Relaxed structures: BaCoRhP2

Superlattices of BaCoRhP2 and BaCoRhAs2 were built with (110) interfaces. Each has n planes of P and then n of As, and n was varied. Each stands free: its atoms and lattice relaxed, so the two kinds of layer share one in-plane lattice. The two pure crystals are given unstrained, in the same structure.

BaCoRhP2 (I-4m2), relaxed in PBEsol (GPAW):
{"group": "I-4m2", "cell": {"a": 3.816, "c": 12.598}, "sites": [["Ba", "2a", 0, 0, 0], ["Co", "2d", 0, 0.5, 0.75], ["P", "4e", 0, 0, 0.3492], ["Rh", "2c", 0, 0.5, 0.25]]}

BaCoRhAsP (C222), 1 + 1 superlattice, relaxed in PBEsol (GPAW):
{"group": "C222", "cell": {"a": 5.486, "b": 12.731, "c": 5.493}, "sites": [["As", "4g", 0, 0.3576, 0], ["Ba", "2a", 0, 0, 0], ["Ba", "2c", 0, 0.5, 0.5], ["Co", "4k", 0.25, 0.25, 0.7446], ["P", "4h", 0, 0.1546, 0.5], ["Rh", "4k", 0.25, 0.25, 0.254]]}

BaCoRhAsP (C222), 2 + 2 superlattice, relaxed in r2SCAN (VASP):
{"group": "C222", "cell": {"a": 5.516, "b": 12.895, "c": 11.03}, "sites": [["As", "8l", 0.2496, 0.3951, 0.1259], ["Ba", "4k", 0.25, 0.25, 0.3833], ["Ba", "4k", 0.25, 0.25, 0.8662], ["Co", "2b", 0, 0.5, 0], ["Co", "2c", 0, 0.5, 0.5], ["Co", "4i", 0, 0, 0.2556], ["P", "8l", 0.2498, 0.0937, 0.6238], ["Rh", "2a", 0, 0, 0], ["Rh", "2d", 0, 0, 0.5], ["Rh", "4j", 0, 0.5, 0.2549]]}

BaCoRhAsP (C222), 2 + 2 superlattice, relaxed in PBEsol (GPAW):
{"group": "C222", "cell": {"a": 5.49, "b": 12.702, "c": 10.974}, "sites": [["As", "8l", 0.2497, 0.3923, 0.1255], ["Ba", "4k", 0.25, 0.25, 0.3843], ["Ba", "4k", 0.25, 0.25, 0.8653], ["Co", "2b", 0, 0.5, 0], ["Co", "2c", 0, 0.5, 0.5], ["Co", "4i", 0, 0, 0.2549], ["P", "8l", 0.2499, 0.096, 0.6242], ["Rh", "2a", 0, 0, 0], ["Rh", "2d", 0, 0, 0.5], ["Rh", "4j", 0, 0.5, 0.254]]}

BaCoRhAs2 (I-4m2), relaxed in PBEsol (GPAW):
{"group": "I-4m2", "cell": {"a": 3.935, "c": 12.879}, "sites": [["As", "4e", 0, 0, 0.3548], ["Ba", "2a", 0, 0, 0], ["Co", "2d", 0, 0.5, 0.75], ["Rh", "2c", 0, 0.5, 0.25]]}
